Relaxed structures: Fe2ZnAl

In Fe2ZnAl, one Al atom in 8 was replaced by Si or Ga. All runs used one cell of 32 atoms, in which the atoms and the lattice relaxed.

Fe2ZnAl (P4/mmm), spin-polarized, relaxed in PBEsol:
{"group": "P4/mmm", "cell": {"a": 3.624, "c": 3.684}, "sites": [["Al", "1c", 0.5, 0.5, 0], ["Fe", "2e", 0, 0.5, 0.5], ["Zn", "1a", 0, 0, 0]]}

Si substituting for Al in Fe2ZnAl (P4/mmm), 1 in 8, spin-polarized, relaxed in PBEsol:
{"group": "I4/mmm", "cell": {"a": 10.247, "c": 7.316}, "sites": [["Al", "2b", 0, 0, 0.5], ["Al", "4c", 0, 0.5, 0], ["Al", "8h", 0.2482, 0.2482, 0.5], ["Fe", "16k", 0.1258, 0.3742, 0.25], ["Fe", "16m", 0.1227, 0.1227, 0.245], ["Si", "2a", 0, 0, 0], ["Zn", "8i", 0, 0.251, 0], ["Zn", "8j", 0, 0.2489, 0.5]]}

Ga substituting for Al in Fe2ZnAl (P4/mmm), 1 in 8, spin-polarized, relaxed in PBEsol:
{"group": "I4/mmm", "cell": {"a": 10.248, "c": 7.374}, "sites": [["Al", "2b", 0, 0, 0.5], ["Al", "4c", 0, 0.5, 0], ["Al", "8h", 0.2497, 0.2497, 0.5], ["Fe", "16k", 0.1251, 0.3749, 0.25], ["Fe", "16m", 0.125, 0.125, 0.2497], ["Ga", "2a", 0, 0, 0], ["Zn", "8i", 0, 0.2506, 0], ["Zn", "8j", 0, 0.2499, 0.5]]}
